Relaxed structures: Ba2ZrTiO6

One point defect at a time was put into Ba2ZrTiO6: Ba vacancy; Li interstitial; Cu interstitial. The perfect cell has 30 atoms. Its lattice was held, and the atoms relaxed.

Ba2ZrTiO6 (Cm), relaxed in PBEsol:
{"group": "Cm", "cell": {"a": 8.104, "b": 8.104, "c": 4.168, "beta": 90.0}, "sites": [["Ba", "4b", 0.25, 0.25, 0.4151], ["O", "2a", 0, 0.5, 0.4552], ["O", "2a", 0, 0, 0.4305], ["O", "2a", 0.2419, 0.5, 0.9377], ["O", "2a", 0.2581, 0, 0.9377], ["O", "4b", 0, 0.2581, 0.9375], ["Ti", "2a", 0.5, 0, 0.8881], ["Zr", "2a", 0.5, 0.5, 0.9256]]}

A neutral Li interstitial in Ba2ZrTiO6 (Cm), 30-atom cell, relaxed in PBEsol:
31
Lattice="5.7303 0 4.1679 0 5.7303 4.1679 -5.7303 -5.7303 4.1679" pbc="T T T"
O 0.011 0.001 1.792
Ti -2.862 -2.871 3.745
O -4.278 -4.26 3.847
O -1.454 -1.466 3.906
O 1.528 -1.41 3.917
Zr 0.024 0.009 3.894
Li 2.864 0.01 3.865
O 1.541 1.414 3.876
O -1.445 1.508 3.923
Ba 0.018 -2.863 5.917
Ba -2.862 0.016 5.922
Ba 0.008 2.874 5.936
O -2.87 -2.9 5.988
O 0.031 0.014 5.973
O 2.865 2.869 6.083
Ba 2.882 0.017 6.314
Ti -2.871 -2.89 7.825
Ti 2.869 2.897 7.935
O -1.533 -4.313 8.049
O -4.285 -1.517 8.009
O -1.476 -1.505 8.003
Zr 0.002 -0.002 8.043
O -1.483 1.462 8.035
O 1.49 -1.46 8.082
O 1.474 1.491 8.091
O 4.19 4.328 8.077
Ba -2.883 -0.041 9.73
Ba -0.025 -2.876 10.068
O -0.046 -0.018 10.117
O 2.87 2.892 10.223
Zr -0.026 -0.005 12.192

A neutral Cu interstitial in Ba2ZrTiO6 (Cm), 30-atom cell, relaxed in PBEsol:
31
Lattice="5.7303 0 4.1679 0 5.7303 4.1679 -5.7303 -5.7303 4.1679" pbc="T T T"
O 0.025 0.023 1.787
Ti -2.858 -2.833 3.722
O -4.323 -4.212 3.804
Cu 3 -0.263 3.836
O -1.437 -1.465 3.903
O 1.493 -1.457 3.935
Zr 0.045 0.041 3.895
O 1.349 1.637 3.88
O -1.513 1.412 3.981
Ba 0.012 -2.85 5.91
Ba -2.859 0.011 5.919
O -2.868 -2.903 5.97
O 0.059 0.007 5.975
Ba 0.035 2.886 5.968
O 2.867 2.872 6.137
Ba 2.862 0.069 6.378
Ti -2.911 -2.857 7.802
O -1.454 -1.537 7.989
O -4.209 -1.407 7.955
Zr -0.01 -0.007 8.042
O -1.487 1.477 7.984
Ti 2.894 2.838 7.987
O -1.618 -4.348 8.069
O 1.495 -1.441 8.107
O 1.455 1.489 8.131
O 4.428 4.088 8.091
Ba -2.892 0.057 9.645
Ba -0.053 -2.858 10.072
O -0.104 0.001 10.117
O 2.861 2.928 10.2
Zr -0.014 0.004 12.184
